Relaxed structures: Cd6S2SeTe3

One point defect at a time was put into Cd6S2SeTe3: S vacancy (site 2 of 2); Te-on-S antisite (site 2 of 2); Te-on-Cd antisite (site 2 of 6). The perfect cell has 36 atoms. Its lattice was held, and the atoms relaxed.

Cd6S2SeTe3 (P3m1), relaxed in r2SCAN+D3(BJ):
{"group": "P3m1", "cell": {"a": 4.397, "c": 21.64}, "sites": [["Cd", "1a", 0, 0, 0.1788], ["Cd", "1a", 0, 0, 0.5081], ["Cd", "1a", 0, 0, 0.8372], ["Cd", "1c", "2/3", "1/3", 0.3261], ["Cd", "1c", "2/3", "1/3", 0.6554], ["Cd", "1c", "2/3", "1/3", 0.9969], ["S", "1a", 0, 0, 0.2957], ["S", "1a", 0, 0, 0.6249], ["Se", "1a", 0, 0, 0.959], ["Te", "1c", "2/3", "1/3", 0.1273], ["Te", "1c", "2/3", "1/3", 0.4566], ["Te", "1c", "2/3", "1/3", 0.7859]]}

A neutral S vacancy (site 2 of 2) in Cd6S2SeTe3 (P3m1), 36-atom cell, relaxed in HSE06:
{"group": "P31m", "cell": {"a": 7.671, "c": 21.78}, "sites": [["Cd", "1a", 0, 0, 0.1643], ["Cd", "1a", 0, 0, 0.494], ["Cd", "1a", 0, 0, 0.7787], ["Cd", "2b", "1/3", "2/3", 0.1587], ["Cd", "2b", "1/3", "2/3", 0.4979], ["Cd", "2b", "1/3", "2/3", 0.831], ["Cd", "3c", 0, 0.3269, 0.9969], ["Cd", "3c", 0, 0.3356, 0.3448], ["Cd", "3c", 0, 0.3443, 0.681], ["S", "1a", 0, 0, 0.3774], ["S", "2b", "1/3", "2/3", 0.3802], ["S", "2b", "1/3", "2/3", 0.7107], ["Se", "1a", 0, 0, 0.0419], ["Se", "2b", "1/3", "2/3", 0.0359], ["Te", "3c", 0, 0.3035, 0.8654], ["Te", "3c", 0, 0.3292, 0.5498], ["Te", "3c", 0, 0.3368, 0.2135]]}

A neutral S vacancy (site 2 of 2) in Cd6S2SeTe3 (P3m1), 36-atom cell, relaxed in PBEsol:
{"group": "P31m", "cell": {"a": 7.585, "c": 21.554}, "sites": [["Cd", "1a", 0, 0, 0.1654], ["Cd", "1a", 0, 0, 0.4935], ["Cd", "1a", 0, 0, 0.774], ["Cd", "2b", "1/3", "2/3", 0.1574], ["Cd", "2b", "1/3", "2/3", 0.4996], ["Cd", "2b", "1/3", "2/3", 0.8305], ["Cd", "3c", 0, 0.3249, 0.9957], ["Cd", "3c", 0, 0.3362, 0.6834], ["Cd", "3c", 0, 0.3367, 0.3456], ["S", "1a", 0, 0, 0.3767], ["S", "2b", "1/3", "2/3", 0.3813], ["S", "2b", "1/3", "2/3", 0.7109], ["Se", "1a", 0, 0, 0.0424], ["Se", "2b", "1/3", "2/3", 0.0341], ["Te", "3c", 0, 0.2987, 0.8637], ["Te", "3c", 0, 0.3274, 0.5514], ["Te", "3c", 0, 0.3385, 0.2136]]}

A neutral S vacancy (site 2 of 2) in Cd6S2SeTe3 (P3m1), 36-atom cell, relaxed in r2SCAN:
{"group": "P31m", "cell": {"a": 7.663, "c": 21.751}, "sites": [["Cd", "1a", 0, 0, 0.1648], ["Cd", "1a", 0, 0, 0.4936], ["Cd", "1a", 0, 0, 0.776], ["Cd", "2b", "1/3", "2/3", 0.158], ["Cd", "2b", "1/3", "2/3", 0.4989], ["Cd", "2b", "1/3", "2/3", 0.8305], ["Cd", "3c", 0, 0.326, 0.9963], ["Cd", "3c", 0, 0.3362, 0.3453], ["Cd", "3c", 0, 0.338, 0.6826], ["S", "1a", 0, 0, 0.3769], ["S", "2b", "1/3", "2/3", 0.3808], ["S", "2b", "1/3", "2/3", 0.7105], ["Se", "1a", 0, 0, 0.0421], ["Se", "2b", "1/3", "2/3", 0.0349], ["Te", "3c", 0, 0.3021, 0.8645], ["Te", "3c", 0, 0.3281, 0.5507], ["Te", "3c", 0, 0.3377, 0.2136]]}

A neutral S vacancy (site 2 of 2) in Cd6S2SeTe3 (P3m1), 36-atom cell, relaxed in r2SCAN+D3(BJ):
{"group": "P31m", "cell": {"a": 7.616, "c": 21.64}, "sites": [["Cd", "1a", 0, 0, 0.1654], ["Cd", "1a", 0, 0, 0.4931], ["Cd", "1a", 0, 0, 0.7754], ["Cd", "2b", "1/3", "2/3", 0.1573], ["Cd", "2b", "1/3", "2/3", 0.4997], ["Cd", "2b", "1/3", "2/3", 0.8296], ["Cd", "3c", 0, 0.3251, 0.9958], ["Cd", "3c", 0, 0.3319, 0.6835], ["Cd", "3c", 0, 0.3369, 0.3456], ["S", "1a", 0, 0, 0.3764], ["S", "2b", "1/3", "2/3", 0.3813], ["S", "2b", "1/3", "2/3", 0.7099], ["Se", "1a", 0, 0, 0.0424], ["Se", "2b", "1/3", "2/3", 0.0342], ["Te", "3c", 0, 0.3009, 0.8641], ["Te", "3c", 0, 0.327, 0.5515], ["Te", "3c", 0, 0.3386, 0.2137]]}

A neutral Te-on-S antisite (site 2 of 2) in Cd6S2SeTe3 (P3m1), 36-atom cell, relaxed in HSE06:
{"group": "P31m", "cell": {"a": 7.671, "c": 21.78}, "sites": [["Cd", "1a", 0, 0, 0.1615], ["Cd", "1a", 0, 0, 0.4934], ["Cd", "1a", 0, 0, 0.8332], ["Cd", "2b", "1/3", "2/3", 0.165], ["Cd", "2b", "1/3", "2/3", 0.4878], ["Cd", "2b", "1/3", "2/3", 0.8223], ["Cd", "3c", 0, 0.3308, 0.3434], ["Cd", "3c", 0, 0.3364, 0.0055], ["Cd", "3c", 0, 0.3581, 0.6695], ["S", "1a", 0, 0, 0.3762], ["S", "2b", "1/3", "2/3", 0.372], ["S", "2b", "1/3", "2/3", 0.7054], ["Se", "1a", 0, 0, 0.0403], ["Se", "2b", "1/3", "2/3", 0.0435], ["Te", "1a", 0, 0, 0.7049], ["Te", "3c", 0, 0.331, 0.2135], ["Te", "3c", 0, 0.3382, 0.5398], ["Te", "3c", 0, 0.34, 0.8757]]}

A neutral Te-on-S antisite (site 2 of 2) in Cd6S2SeTe3 (P3m1), 36-atom cell, relaxed in PBEsol:
{"group": "P31m", "cell": {"a": 7.585, "c": 21.554}, "sites": [["Cd", "1a", 0, 0, 0.1607], ["Cd", "1a", 0, 0, 0.4939], ["Cd", "1a", 0, 0, 0.8332], ["Cd", "2b", "1/3", "2/3", 0.1654], ["Cd", "2b", "1/3", "2/3", 0.4872], ["Cd", "2b", "1/3", "2/3", 0.8219], ["Cd", "3c", 0, 0.3302, 0.3438], ["Cd", "3c", 0, 0.337, 0.0055], ["Cd", "3c", 0, 0.3584, 0.6696], ["S", "1a", 0, 0, 0.3765], ["S", "2b", "1/3", "2/3", 0.3713], ["S", "2b", "1/3", "2/3", 0.7051], ["Se", "1a", 0, 0, 0.0396], ["Se", "2b", "1/3", "2/3", 0.0439], ["Te", "1a", 0, 0, 0.7048], ["Te", "3c", 0, 0.3301, 0.2139], ["Te", "3c", 0, 0.3388, 0.5399], ["Te", "3c", 0, 0.3406, 0.8759]]}

A neutral Te-on-S antisite (site 2 of 2) in Cd6S2SeTe3 (P3m1), 36-atom cell, relaxed in r2SCAN:
{"group": "P31m", "cell": {"a": 7.663, "c": 21.751}, "sites": [["Cd", "1a", 0, 0, 0.1611], ["Cd", "1a", 0, 0, 0.4935], ["Cd", "1a", 0, 0, 0.8333], ["Cd", "2b", "1/3", "2/3", 0.1652], ["Cd", "2b", "1/3", "2/3", 0.4875], ["Cd", "2b", "1/3", "2/3", 0.8221], ["Cd", "3c", 0, 0.3305, 0.3437], ["Cd", "3c", 0, 0.3367, 0.0057], ["Cd", "3c", 0, 0.3584, 0.6696], ["S", "1a", 0, 0, 0.3762], ["S", "2b", "1/3", "2/3", 0.3716], ["S", "2b", "1/3", "2/3", 0.7052], ["Se", "1a", 0, 0, 0.04], ["Se", "2b", "1/3", "2/3", 0.0437], ["Te", "1a", 0, 0, 0.7049], ["Te", "3c", 0, 0.3305, 0.2137], ["Te", "3c", 0, 0.3385, 0.5397], ["Te", "3c", 0, 0.3404, 0.8759]]}

A neutral Te-on-S antisite (site 2 of 2) in Cd6S2SeTe3 (P3m1), 36-atom cell, relaxed in r2SCAN+D3(BJ):
{"group": "P31m", "cell": {"a": 7.616, "c": 21.64}, "sites": [["Cd", "1a", 0, 0, 0.1606], ["Cd", "1a", 0, 0, 0.4937], ["Cd", "1a", 0, 0, 0.8333], ["Cd", "2b", "1/3", "2/3", 0.1653], ["Cd", "2b", "1/3", "2/3", 0.4871], ["Cd", "2b", "1/3", "2/3", 0.8219], ["Cd", "3c", 0, 0.3302, 0.3438], ["Cd", "3c", 0, 0.3371, 0.0057], ["Cd", "3c", 0, 0.3585, 0.6696], ["S", "1a", 0, 0, 0.3763], ["S", "2b", "1/3", "2/3", 0.3712], ["S", "2b", "1/3", "2/3", 0.7051], ["Se", "1a", 0, 0, 0.0395], ["Se", "2b", "1/3", "2/3", 0.0438], ["Te", "1a", 0, 0, 0.7048], ["Te", "3c", 0, 0.33, 0.2139], ["Te", "3c", 0, 0.3388, 0.5398], ["Te", "3c", 0, 0.3407, 0.876]]}

A neutral Te-on-Cd antisite (site 2 of 6) in Cd6S2SeTe3 (P3m1), 36-atom cell, relaxed in HSE06:
{"group": "P31m", "cell": {"a": 7.671, "c": 21.78}, "sites": [["Cd", "1a", 0, 0, 0.3452], ["Cd", "1a", 0, 0, 0.675], ["Cd", "2b", "1/3", "2/3", 0.349], ["Cd", "2b", "1/3", "2/3", 0.6698], ["Cd", "2b", "1/3", "2/3", 0.9921], ["Cd", "3c", 0, 0.6621, 0.1686], ["Cd", "3c", 0, 0.6701, 0.4925], ["Cd", "3c", 0, 0.6766, 0.8157], ["S", "3c", 0, 0.663, 0.6993], ["S", "3c", 0, 0.6676, 0.3758], ["Se", "3c", 0, 0.6422, 0.0454], ["Te", "1a", 0, 0, 0.0368], ["Te", "1a", 0, 0, 0.2153], ["Te", "1a", 0, 0, 0.5438], ["Te", "1a", 0, 0, 0.867], ["Te", "2b", "1/3", "2/3", 0.2183], ["Te", "2b", "1/3", "2/3", 0.54], ["Te", "2b", "1/3", "2/3", 0.8655]]}

A neutral Te-on-Cd antisite (site 2 of 6) in Cd6S2SeTe3 (P3m1), 36-atom cell, relaxed in PBEsol:
{"group": "P31m", "cell": {"a": 7.585, "c": 21.554}, "sites": [["Cd", "1a", 0, 0, 0.345], ["Cd", "1a", 0, 0, 0.6744], ["Cd", "2b", "1/3", "2/3", 0.3496], ["Cd", "2b", "1/3", "2/3", 0.6704], ["Cd", "2b", "1/3", "2/3", 0.9907], ["Cd", "3c", 0, 0.6614, 0.1682], ["Cd", "3c", 0, 0.6697, 0.4922], ["Cd", "3c", 0, 0.681, 0.8156], ["S", "3c", 0, 0.664, 0.6993], ["S", "3c", 0, 0.6678, 0.3756], ["Se", "3c", 0, 0.6384, 0.0452], ["Te", "1a", 0, 0, 0.0374], ["Te", "1a", 0, 0, 0.2149], ["Te", "1a", 0, 0, 0.5437], ["Te", "1a", 0, 0, 0.872], ["Te", "2b", "1/3", "2/3", 0.2189], ["Te", "2b", "1/3", "2/3", 0.5405], ["Te", "2b", "1/3", "2/3", 0.8641]]}

A neutral Te-on-Cd antisite (site 2 of 6) in Cd6S2SeTe3 (P3m1), 36-atom cell, relaxed in r2SCAN:
{"group": "P31m", "cell": {"a": 7.663, "c": 21.751}, "sites": [["Cd", "1a", 0, 0, 0.3461], ["Cd", "1a", 0, 0, 0.6753], ["Cd", "2b", "1/3", "2/3", 0.3494], ["Cd", "2b", "1/3", "2/3", 0.6699], ["Cd", "2b", "1/3", "2/3", 0.9916], ["Cd", "3c", 0, 0.6627, 0.1686], ["Cd", "3c", 0, 0.6703, 0.4924], ["Cd", "3c", 0, 0.6774, 0.8153], ["S", "3c", 0, 0.663, 0.6989], ["S", "3c", 0, 0.6675, 0.3757], ["Se", "3c", 0, 0.6396, 0.0454], ["Te", "1a", 0, 0, 0.037], ["Te", "1a", 0, 0, 0.2162], ["Te", "1a", 0, 0, 0.544], ["Te", "1a", 0, 0, 0.8677], ["Te", "2b", "1/3", "2/3", 0.2186], ["Te", "2b", "1/3", "2/3", 0.54], ["Te", "2b", "1/3", "2/3", 0.865]]}

A neutral Te-on-Cd antisite (site 2 of 6) in Cd6S2SeTe3 (P3m1), 36-atom cell, relaxed in r2SCAN+D3(BJ):
{"group": "P31m", "cell": {"a": 7.616, "c": 21.64}, "sites": [["Cd", "1a", 0, 0, 0.3463], ["Cd", "1a", 0, 0, 0.6748], ["Cd", "2b", "1/3", "2/3", 0.3495], ["Cd", "2b", "1/3", "2/3", 0.6704], ["Cd", "2b", "1/3", "2/3", 0.991], ["Cd", "3c", 0, 0.6627, 0.1683], ["Cd", "3c", 0, 0.6698, 0.4922], ["Cd", "3c", 0, 0.6795, 0.8153], ["S", "3c", 0, 0.6637, 0.6988], ["S", "3c", 0, 0.6674, 0.3756], ["Se", "3c", 0, 0.6385, 0.0451], ["Te", "1a", 0, 0, 0.0374], ["Te", "1a", 0, 0, 0.2165], ["Te", "1a", 0, 0, 0.5438], ["Te", "1a", 0, 0, 0.87], ["Te", "2b", "1/3", "2/3", 0.2188], ["Te", "2b", "1/3", "2/3", 0.5405], ["Te", "2b", "1/3", "2/3", 0.8644]]}
